Relaxed structures: HfPtS2Se2

One point defect at a time was put into HfPtS2Se2: S vacancy (next to 3 Pt); Pt vacancy; F interstitial. The perfect cell has 24 atoms. Its lattice was held, and the atoms relaxed.

HfPtS2Se2 (P3m1), relaxed in LDA (SIESTA):
{"group": "P3m1", "cell": {"a": 3.61, "c": 10.846}, "sites": [["Hf", "1a", 0, 0, 0.998], ["Pt", "1a", 0, 0, 0.4894], ["S", "1c", "2/3", "1/3", 0.3801], ["S", "1c", "2/3", "1/3", 0.8685], ["Se", "1b", "1/3", "2/3", 0.1477], ["Se", "1b", "1/3", "2/3", 0.6162]]}

A neutral S vacancy (next to 3 Pt) in HfPtS2Se2 (P3m1), 24-atom cell, relaxed in r2SCAN+D3(BJ) (our DFT code):
{"group": "P3m1", "cell": {"a": 7.303, "c": 11.409}, "sites": [["Hf", "1b", "1/3", "2/3", 0.0046], ["Hf", "3d", 0.333, 0.1665, 0.0043], ["Pt", "1b", "1/3", "2/3", 0.5057], ["Pt", "3d", 0.3398, 0.1699, 0.5024], ["S", "1a", 0, 0, 0.1284], ["S", "3d", 0.0001, 0.5, 0.1285], ["S", "3d", 0.5008, 0.0015, 0.6098], ["Se", "1c", "2/3", "1/3", 0.3836], ["Se", "1c", "2/3", "1/3", 0.8633], ["Se", "3d", 0.1647, 0.3293, 0.3927], ["Se", "3d", 0.1666, 0.3332, 0.8627]]}

A neutral S vacancy (next to 3 Pt) in HfPtS2Se2 (P3m1), 24-atom cell, relaxed in rVV10 (our DFT code):
{"group": "P3m1", "cell": {"a": 7.424, "c": 11.359}, "sites": [["Hf", "1b", "1/3", "2/3", 0.0058], ["Hf", "3d", 0.3327, 0.1664, 0.0046], ["Pt", "1b", "1/3", "2/3", 0.5063], ["Pt", "3d", 0.3396, 0.1698, 0.5029], ["S", "1a", 0, 0, 0.1306], ["S", "3d", 0.5001, 0.0002, 0.1304], ["S", "3d", 0.5009, 0.0018, 0.6131], ["Se", "1c", "2/3", "1/3", 0.3795], ["Se", "1c", "2/3", "1/3", 0.861], ["Se", "3d", 0.1647, 0.3294, 0.3898], ["Se", "3d", 0.1667, 0.3335, 0.8604]]}

A neutral S vacancy (next to 3 Pt) in HfPtS2Se2 (P3m1), 24-atom cell, relaxed in LDA (SIESTA):
{"group": "P3m1", "cell": {"a": 7.22, "c": 10.846}, "sites": [["Hf", "1b", "1/3", "2/3", 0.0068], ["Hf", "3d", 0.3325, 0.1662, 0.0029], ["Pt", "1b", "1/3", "2/3", 0.5097], ["Pt", "3d", 0.3391, 0.1695, 0.5065], ["S", "1a", 0, 0, 0.1337], ["S", "3d", 0.5009, 0.0017, 0.6183], ["S", "3d", 0.5009, 0.0017, 0.1342], ["Se", "1c", "2/3", "1/3", 0.3764], ["Se", "1c", "2/3", "1/3", 0.8539], ["Se", "3d", 0.165, 0.3299, 0.3853], ["Se", "3d", 0.1676, 0.3353, 0.8549]]}

A neutral Pt vacancy in HfPtS2Se2 (P3m1), 24-atom cell, relaxed in r2SCAN+D3(BJ) (our DFT code):
23
Lattice="7.3029 0 0 -3.6514 6.3245 0 0 0 11.4088" pbc="T T T"
Hf 1.722 3.03 0.057
Hf 5.371 3.023 0.076
Hf -0.107 6.189 0.054
Hf 3.549 6.197 0.069
S -0.096 1.98 1.495
S 3.54 1.964 1.467
S -1.929 5.142 1.478
S 1.722 5.144 1.459
Se 3.528 4.123 4.277
Se 0.162 4.438 4.444
Se 1.981 0.916 4.607
Se 6.056 1.271 5.038
Pt -1.842 3.593 5.697
Pt 1.82 3.165 5.777
Pt 4.016 0.203 5.853
S -1.853 5.849 6.452
S -0.226 2.231 6.854
S 3.751 2.358 6.969
S 1.777 5.109 7.121
Se 1.718 0.928 9.844
Se 5.378 0.923 9.86
Se -0.111 4.079 9.859
Se 3.553 4.094 9.874

A neutral Pt vacancy in HfPtS2Se2 (P3m1), 24-atom cell, relaxed in rVV10 (our DFT code):
23
Lattice="7.4237 0 0 -3.7118 6.4291 0 0 0 11.3586" pbc="T T T"
Hf 1.745 3.072 0.059
Hf 5.455 3.063 0.081
Hf -0.115 6.284 0.061
Hf 3.604 6.294 0.077
S -0.104 2.007 1.511
S 3.592 1.991 1.48
S -1.966 5.221 1.49
S 1.746 5.222 1.468
Se 3.598 4.217 4.225
Se 0.162 4.514 4.384
Se 2.014 0.95 4.552
Se 6.169 1.279 4.996
Pt -1.869 3.653 5.677
Pt 4.081 0.21 5.832
Pt 1.858 3.233 5.756
S -1.887 5.946 6.451
S -0.217 2.278 6.858
S 3.815 2.396 6.975
S 1.821 5.212 7.122
Se 1.741 0.934 9.771
Se 5.463 0.933 9.789
Se -0.116 4.141 9.784
Se 3.607 4.156 9.804

A neutral Pt vacancy in HfPtS2Se2 (P3m1), 24-atom cell, relaxed in LDA (SIESTA):
23
Lattice="7.2197 0 0 -3.6098 6.2524 0 0 0 10.8455" pbc="T T T"
Hf 1.724 3.022 0.037
Hf 5.333 3.003 0.037
Hf -0.086 6.141 0.049
Hf 3.54 6.158 0.05
S 3.532 1.978 1.439
S -1.887 5.099 1.448
S 1.728 5.105 1.433
S -0.072 1.983 1.468
Se 3.458 4.084 4.022
Se 0.102 4.351 4.153
Se 1.898 0.908 4.303
Se 5.993 1.165 4.747
Pt 1.754 3.097 5.548
Pt -1.859 3.512 5.484
Pt 3.916 0.165 5.606
S -1.903 5.733 6.238
S -0.206 2.221 6.635
S 3.672 2.272 6.728
S 1.806 5.074 6.83
Se 1.727 0.939 9.257
Se 5.339 0.933 9.268
Se -0.062 4.07 9.254
Se 3.536 4.073 9.282

A neutral F interstitial in HfPtS2Se2 (P3m1), 24-atom cell, relaxed in r2SCAN+D3(BJ) (our DFT code):
{"group": "P3m1", "cell": {"a": 7.303, "c": 11.409}, "sites": [["F", "1a", 0, 0, 0.2216], ["Hf", "1a", 0, 0, 0.0484], ["Hf", "3d", 0.5007, 0.0013, 0.9896], ["Pt", "1a", 0, 0, 0.5112], ["Pt", "3d", 0.5005, 0.001, 0.5138], ["S", "1c", "2/3", "1/3", 0.1154], ["S", "1c", "2/3", "1/3", 0.618], ["S", "3d", 0.1657, 0.3314, 0.6159], ["S", "3d", 0.1872, 0.3745, 0.12], ["Se", "1b", "1/3", "2/3", 0.3975], ["Se", "1b", "1/3", "2/3", 0.8443], ["Se", "3d", 0.3097, 0.1549, 0.8642], ["Se", "3d", 0.336, 0.168, 0.397]]}

A neutral F interstitial in HfPtS2Se2 (P3m1), 24-atom cell, relaxed in rVV10 (our DFT code):
{"group": "P3m1", "cell": {"a": 7.424, "c": 11.359}, "sites": [["F", "1a", 0, 0, 0.2248], ["Hf", "1a", 0, 0, 0.0483], ["Hf", "3d", 0.501, 0.0021, 0.99], ["Pt", "1a", 0, 0, 0.5117], ["Pt", "3d", 0.5006, 0.0011, 0.5139], ["S", "1c", "2/3", "1/3", 0.1176], ["S", "1c", "2/3", "1/3", 0.6211], ["S", "3d", 0.1658, 0.3317, 0.6187], ["S", "3d", 0.1868, 0.3737, 0.1213], ["Se", "1b", "1/3", "2/3", 0.3937], ["Se", "1b", "1/3", "2/3", 0.8422], ["Se", "3d", 0.3107, 0.1554, 0.8619], ["Se", "3d", 0.3361, 0.168, 0.3938]]}

A neutral F interstitial in HfPtS2Se2 (P3m1), 24-atom cell, relaxed in LDA (SIESTA):
{"group": "P3m1", "cell": {"a": 7.22, "c": 10.846}, "sites": [["F", "1a", 0, 0, 0.2236], ["Hf", "1a", 0, 0, 0.042], ["Hf", "3d", 0.5011, 0.0021, 0.9885], ["Pt", "1a", 0, 0, 0.516], ["Pt", "3d", 0.5008, 0.0015, 0.5189], ["S", "1c", "2/3", "1/3", 0.1195], ["S", "1c", "2/3", "1/3", 0.6285], ["S", "3d", 0.1658, 0.3315, 0.6256], ["S", "3d", 0.1868, 0.3736, 0.1231], ["Se", "1b", "1/3", "2/3", 0.3909], ["Se", "1b", "1/3", "2/3", 0.8354], ["Se", "3d", 0.3117, 0.1558, 0.8544], ["Se", "3d", 0.3363, 0.1682, 0.3903]]}
